Relaxed structures: Nb6CP2

In Nb6CP2, one Nb atom in 18 (14-fold site) was replaced by Ti, V or Ta. All runs used one cell of 27 atoms, in which the atoms and the lattice relaxed.

Nb6CP2 (C2/m), relaxed in r2SCAN+SOC:
{"group": "C2/m", "cell": {"a": 10.447, "b": 3.348, "c": 7.821, "beta": 91.25}, "sites": [["C", "2a", 0, 0, 0], ["Nb", "4i", 0.0477, 0, 0.7275], ["Nb", "4i", 0.1334, 0.5, 0.0506], ["Nb", "4i", 0.1475, 0.5, 0.434], ["P", "4i", 0.2381, 0.5, 0.7518]]}

Ti substituting for Nb (14-fold site) in Nb6CP2 (C2/m), 1 in 18, relaxed in r2SCAN:
27
Lattice="-5.2117 -5.0166 0.0105 -5.2117 5.0166 0.0105 0.1738 0 -7.8201" pbc="T T T"
Nb -3.652 -3.348 -7.416
Nb -3.643 0 -7.419
Nb -3.652 3.348 -7.416
P -2.352 -1.677 -5.87
P -7.564 0 -5.859
P -2.352 1.677 -5.87
Nb -5.579 -1.671 -5.681
Nb -0.375 0 -5.702
Nb -5.579 1.671 -5.681
Nb -3.582 -3.348 -4.414
Nb -3.576 0 -4.421
Nb -3.582 3.348 -4.414
Nb -6.671 -3.333 -3.378
Nb -6.665 0 -3.377
Nb -6.671 3.333 -3.378
Nb -4.662 -1.676 -2.12
Ti -9.868 0 -2.075
Nb -4.662 1.676 -2.12
P -7.918 -1.659 -1.927
P -2.669 0 -1.948
P -7.918 1.659 -1.927
Nb -6.6 -3.343 -0.385
Nb -6.603 0 -0.382
Nb -6.6 3.343 -0.385
C -5.212 -1.67 0.009
C -0.002 0 -0.021
C -5.212 1.67 0.009

Ti substituting for Nb (14-fold site) in Nb6CP2 (C2/m), 1 in 18, relaxed in PBEsol:
27
Lattice="-5.1525 -4.9783 0.0094 -5.1525 4.9783 0.0094 0.1703 0 -7.7869" pbc="T T T"
Nb -3.607 -3.323 -7.387
Nb -3.598 0 -7.389
Nb -3.607 3.323 -7.387
P -2.345 -1.665 -5.838
P -7.498 0 -5.828
P -2.345 1.665 -5.838
Nb -5.527 -1.658 -5.669
Nb -0.384 0 -5.69
Nb -5.527 1.658 -5.669
Nb -3.553 -3.322 -4.386
Nb -3.546 0 -4.392
Nb -3.553 3.322 -4.386
Nb -6.585 -3.308 -3.374
Nb -6.579 0 -3.374
Nb -6.585 3.308 -3.374
Nb -4.6 -1.662 -2.102
Ti -9.749 0 -2.06
Nb -4.6 1.662 -2.102
P -7.811 -1.645 -1.927
P -2.622 0 -1.946
P -7.811 1.645 -1.927
Nb -6.528 -3.317 -0.384
Nb -6.531 0 -0.38
Nb -6.528 3.317 -0.384
C -5.151 -1.658 0.008
C -0.002 0 -0.022
C -5.151 1.658 0.008

Ti substituting for Nb (14-fold site) in Nb6CP2 (C2/m), 1 in 18, relaxed in r2SCAN+SOC:
27
Lattice="-5.2118 -5.0168 0.0103 -5.2118 5.0168 0.0103 0.1736 0 -7.8201" pbc="T T T"
Nb -3.652 -3.348 -7.416
Nb -3.643 0 -7.419
Nb -3.652 3.348 -7.416
P -2.352 -1.677 -5.87
P -7.564 0 -5.859
P -2.352 1.677 -5.87
Nb -5.58 -1.671 -5.681
Nb -0.376 0 -5.702
Nb -5.58 1.671 -5.681
Nb -3.582 -3.348 -4.414
Nb -3.576 0 -4.421
Nb -3.582 3.348 -4.414
Nb -6.671 -3.334 -3.379
Nb -6.665 0 -3.377
Nb -6.671 3.334 -3.379
Nb -4.662 -1.676 -2.12
Ti -9.868 0 -2.075
Nb -4.662 1.676 -2.12
P -7.919 -1.659 -1.928
P -2.669 0 -1.948
P -7.919 1.659 -1.928
Nb -6.6 -3.343 -0.385
Nb -6.603 0 -0.383
Nb -6.6 3.343 -0.385
C -5.212 -1.67 0.009
C -0.002 0 -0.021
C -5.212 1.67 0.009

V substituting for Nb (14-fold site) in Nb6CP2 (C2/m), 1 in 18, relaxed in r2SCAN:
27
Lattice="-5.2191 -4.9997 0.0017 -5.2191 4.9997 0.0017 0.1607 0 -7.7899" pbc="T T T"
Nb -3.67 -3.338 -7.401
Nb -3.672 0 -7.392
Nb -3.67 3.338 -7.401
P -2.363 -1.671 -5.852
P -7.589 0 -5.853
P -2.363 1.671 -5.852
Nb -5.603 -1.67 -5.661
Nb -0.371 0 -5.685
Nb -5.603 1.67 -5.661
Nb -3.599 -3.344 -4.393
Nb -3.581 0 -4.401
Nb -3.599 3.344 -4.393
Nb -6.671 -3.347 -3.359
Nb -6.689 0 -3.377
Nb -6.671 3.347 -3.359
Nb -4.681 -1.68 -2.127
V -9.868 0 -2.072
Nb -4.681 1.68 -2.127
P -7.947 -1.641 -1.932
P -2.719 0 -1.93
P -7.947 1.641 -1.932
Nb -6.597 -3.343 -0.41
Nb -6.597 0 -0.395
Nb -6.597 3.343 -0.41
C -10.422 0 -0.064
C -5.218 -1.673 0.002
C -5.218 1.673 0.002

V substituting for Nb (14-fold site) in Nb6CP2 (C2/m), 1 in 18, relaxed in PBEsol:
27
Lattice="-5.1607 -4.9605 0.001 -5.1607 4.9605 0.001 0.1579 0 -7.7576" pbc="T T T"
Nb -3.623 -3.309 -7.372
Nb -3.626 0 -7.364
Nb -3.623 3.309 -7.372
P -2.354 -1.658 -5.819
P -7.524 0 -5.821
P -2.354 1.658 -5.819
Nb -0.379 0 -5.678
Nb -5.553 -1.657 -5.649
Nb -5.553 1.657 -5.649
Nb -3.571 -3.318 -4.366
Nb -3.554 0 -4.375
Nb -3.571 3.318 -4.366
Nb -6.588 -3.321 -3.355
Nb -6.605 0 -3.374
Nb -6.588 3.321 -3.355
Nb -4.623 -1.667 -2.11
Nb -4.623 1.667 -2.11
V -9.73 0 -2.047
P -7.841 -1.631 -1.932
P -2.675 0 -1.929
P -7.841 1.631 -1.932
Nb -6.528 -3.316 -0.408
Nb -6.531 0 -0.392
Nb -6.528 3.316 -0.408
C -10.303 0 -0.063
C -5.159 -1.658 0.002
C -5.159 1.658 0.002

V substituting for Nb (14-fold site) in Nb6CP2 (C2/m), 1 in 18, relaxed in r2SCAN+SOC:
27
Lattice="-5.2194 -4.9996 0.0015 -5.2194 4.9996 0.0015 0.1603 0 -7.79" pbc="T T T"
Nb -3.671 -3.338 -7.401
Nb -3.673 0 -7.392
Nb -3.671 3.338 -7.401
P -2.364 -1.671 -5.852
P -7.589 0 -5.853
P -2.364 1.671 -5.852
Nb -5.604 -1.67 -5.661
Nb -0.372 0 -5.685
Nb -5.604 1.67 -5.661
Nb -3.599 -3.345 -4.393
Nb -3.582 0 -4.402
Nb -3.599 3.345 -4.393
Nb -6.671 -3.347 -3.359
Nb -6.689 0 -3.377
Nb -6.671 3.347 -3.359
Nb -4.681 -1.68 -2.127
V -9.869 0 -2.072
Nb -4.681 1.68 -2.127
P -7.948 -1.64 -1.932
P -2.719 0 -1.93
P -7.948 1.64 -1.932
Nb -6.598 -3.343 -0.411
Nb -6.597 0 -0.395
Nb -6.598 3.343 -0.411
C -10.423 0 -0.064
C -5.218 -1.673 0.002
C -5.218 1.673 0.002

Ta substituting for Nb (14-fold site) in Nb6CP2 (C2/m), 1 in 18, relaxed in r2SCAN:
27
Lattice="-5.2289 -5.0173 0.0031 -5.2289 5.0173 0.0031 0.1631 0 -7.8122" pbc="T T T"
C -5.065 -1.671 -7.808
C -5.065 1.671 -7.808
Nb -3.678 -3.342 -7.415
Nb -3.679 0 -7.414
Nb -3.678 3.342 -7.415
P -2.363 -1.672 -5.87
P -7.596 0 -5.871
P -2.363 1.672 -5.87
Nb -5.61 -1.672 -5.678
Nb -0.371 0 -5.688
Nb -5.61 1.672 -5.678
Nb -3.594 -3.346 -4.417
Nb -3.594 0 -4.42
Nb -3.594 3.346 -4.417
Nb -6.702 -3.348 -3.382
Nb -6.701 0 -3.386
Nb -6.702 3.348 -3.382
Nb -4.691 -1.676 -2.131
Ta -9.909 0 -2.122
Nb -4.691 1.676 -2.131
P -7.932 -1.67 -1.931
P -2.711 0 -1.935
P -7.932 1.67 -1.931
Nb -6.613 -3.345 -0.393
Nb -6.614 0 -0.392
Nb -6.613 3.345 -0.393
C -10.456 0 -0.008

Ta substituting for Nb (14-fold site) in Nb6CP2 (C2/m), 1 in 18, relaxed in PBEsol:
27
Lattice="-5.1711 -4.9795 0.0031 -5.1711 4.9795 0.0031 0.1614 0 -7.7786" pbc="T T T"
Nb -3.632 -3.319 -7.384
Nb -3.631 0 -7.383
Nb -3.632 3.319 -7.384
P -2.355 -1.66 -5.838
P -7.525 0 -5.837
P -2.355 1.66 -5.838
Nb -5.557 -1.66 -5.663
Nb -0.383 0 -5.674
Nb -5.557 1.66 -5.663
Nb -3.564 -3.322 -4.39
Nb -3.564 0 -4.391
Nb -3.564 3.322 -4.39
Nb -6.619 -3.321 -3.377
Nb -6.616 0 -3.379
Nb -6.619 3.321 -3.377
Nb -4.626 -1.663 -2.111
Ta -9.797 0 -2.108
Nb -4.626 1.663 -2.111
P -7.827 -1.657 -1.93
P -2.661 0 -1.935
P -7.827 1.657 -1.93
Nb -6.546 -3.318 -0.389
Nb -6.544 0 -0.388
Nb -6.546 3.318 -0.389
C -5.169 -1.659 0.004
C 0 0 -0.011
C -5.169 1.659 0.004

Ta substituting for Nb (14-fold site) in Nb6CP2 (C2/m), 1 in 18, relaxed in r2SCAN+SOC:
27
Lattice="-5.2294 -5.0172 0.0029 -5.2294 5.0172 0.0029 0.1629 0 -7.8117" pbc="T T T"
C -5.066 -1.671 -7.808
C -5.066 1.671 -7.808
Nb -3.679 -3.342 -7.415
Nb -3.68 0 -7.413
Nb -3.679 3.342 -7.415
P -2.364 -1.672 -5.87
P -7.597 0 -5.87
P -2.364 1.672 -5.87
Nb -5.612 -1.672 -5.678
Nb -0.372 0 -5.688
Nb -5.612 1.672 -5.678
Nb -3.595 -3.347 -4.417
Nb -3.595 0 -4.419
Nb -3.595 3.347 -4.417
Nb -6.702 -3.348 -3.382
Nb -6.701 0 -3.386
Nb -6.702 3.348 -3.382
Nb -4.691 -1.677 -2.131
Ta -9.909 0 -2.122
Nb -4.691 1.677 -2.131
P -7.932 -1.67 -1.931
P -2.711 0 -1.935
P -7.932 1.67 -1.931
Nb -6.613 -3.345 -0.393
Nb -6.614 0 -0.392
Nb -6.613 3.345 -0.393
C -10.457 0 -0.009
